Crystal record: Ca2PdO4 (Fd-3m)

This crystal was derived from Sr2NiO4 (Fd-3m) by replacing Sr by Ca, then replacing Ni by Pd.

Structure relaxed by r2SCAN in the program VASP. Relaxed separately: the machine-learned potential MACE-MPA-0 and N12 (VASP).

Computing times, on virtual CPUs of a shared AMD EPYC server
Method | k-points | One run
r2SCAN (VASP) | 6×6×6 | not given
N12 (VASP) | 6×6×6 | not given
HSE06 (VASP) | 4×4×4 | not given
MACE-MPA-0 | n/a | under 1 s on 1 CPU
PBEsol+DMFT (w2dynamics) | 8×8×8 | 10 min on 8 CPUs
One run is the wall time to compute the 14-atom cell from scratch, at fixed geometry with those k-points, plus any analysis of its bands, orbitals and charges, which differs between methods. DMFT's k-points and times are for primitive cells, which can have fewer atoms, and one run covers its bands and all the iterations of its loop.

N12 is a nonseparable gradient functional of the Minnesota family, fitted to molecules and solids. The density of states is a broadened average over interpolated bands, and can be 20% or more from the value at the Fermi level itself.

The crystal is cubic (Fd-3m). Its primitive cell in POSCAR format:
Ca2PdO4
1.0
0 4.643 4.643
4.643 0 4.643
4.643 4.643 0
O Pd Ca
8 2 4
Direct
0.8762 0.8762 0.8762
0.3738 0.3738 0.3738
0.8785 0.3738 0.3738
0.3715 0.8762 0.8762
0.8762 0.8762 0.3715
0.3738 0.3738 0.8785
0.3738 0.8785 0.3738
0.8762 0.3715 0.8762
0 0 0
0.25 0.25 0.25
0.625 0.625 0.625
0.125 0.625 0.625
0.625 0.625 0.125
0.625 0.125 0.625

At 0 K, r2SCAN finds it unstable against strain.

Formation energy (eV/atom): r2SCAN gives −1.637, N12 gives −1.390
Volume per atom (Å³): r2SCAN gives 14.30, MACE-MPA-0 gives 14.87, N12 gives 13.96
Density of states within 0.4 eV of E_F (states/eV per atom): r2SCAN gives 1.00, N12 gives 1.02

It has no band gap in r2SCAN, and the states at the Fermi level are mainly Pd d and O p. Dynamical mean-field theory (PBEsol+DMFT in w2dynamics; U = 5.2 eV and J = 0.7 eV on Pd d; a static U of 8 eV on O p) describes the paramagnet at 600 K. Such results depend on U and J, and some true Mott insulators stay metals. The paramagnet is a metal whose quasiparticles are damped, so its mass enhancement is rough. It has a mass enhancement of 2.1 and unscreened d moments of up to 1.2 μB.